Zr3TiCo4Ge4 (Cm)

Zr3TiCo4Ge4 was built from TiCoGe (P-62m) by relaxing it anew from a structure of space group P63mc, then replacing 75% of the Ti by Zr in an ordered pattern.

Structure relaxed by r2SCAN in a DFT program. Relaxed separately: the hybrid HSE06 and PBEsol.

Computing times, on virtual CPUs of a shared AMD EPYC server
Method | k-points | One run
r2SCAN | 8×8×8 | 3.4 min on 2 CPUs
PBEsol | 8×8×8 | 2.4 min on 2 CPUs
r2SCAN+rVV10 | 8×8×8 | 2.5 min on 2 CPUs
HSE06 | 8×8×8 | 5.3 min on 16 CPUs
One run is the wall time to compute the 12-atom cell from scratch, at fixed geometry with those k-points, plus any analysis of its bands, orbitals and charges, which differs between methods.

The properties listed below are for a state with no moment on Co. HSE06 tends to make a metal's bands too wide and its moments too large, so a GGA is often nearer to measurement. The density of states is a broadened average over interpolated bands, and can be 20% or more from the value at the Fermi level itself.

data_Zr3TiCo4Ge4
_symmetry_space_group_name_H-M 'Cm'
_symmetry_Int_Tables_number 8
_cell_length_a 14.72
_cell_length_b 4.042
_cell_length_c 6.987
_cell_angle_alpha 90
_cell_angle_beta 118.33
_cell_angle_gamma 90
loop_
_atom_site_label
_atom_site_fract_x
_atom_site_fract_y
_atom_site_fract_z
Zr1 0.9994 0 0.0116
Zr2 0.4984 0 0.4868
Zr3 0.2455 0 0.2432
Ti1 0.7509 0 0.7529
Co1 0.0794 0 0.7499
Co2 0.6104 0 0.2769
Co3 0.831 0 0.1536
Co4 0.3277 0 0.667
Ge1 0.3703 0 0.0323
Ge2 0.8806 0 0.5504
Ge3 0.6314 0 0.9534
Ge4 0.138 0 0.4849

Property | r2SCAN | HSE06 | PBEsol
Formation energy (eV/atom) | −0.573 | −0.466 | −0.683
Volume per atom (Å³) | 15.25 | 15.05 | 14.92
Density of states within 0.4 eV of E_F (states/eV per atom) | 0.74 | 0.47 | 0.82

It has no band gap in r2SCAN. It has none in HSE06 either.

At 0 K, the machine-learned potential PET-OMat-S finds no imaginary vibration in a supercell of 24 atoms. Its r2SCAN energy of mixing from TiCoGe and ZrCoGe in the P63mc structure is +3 meV/atom.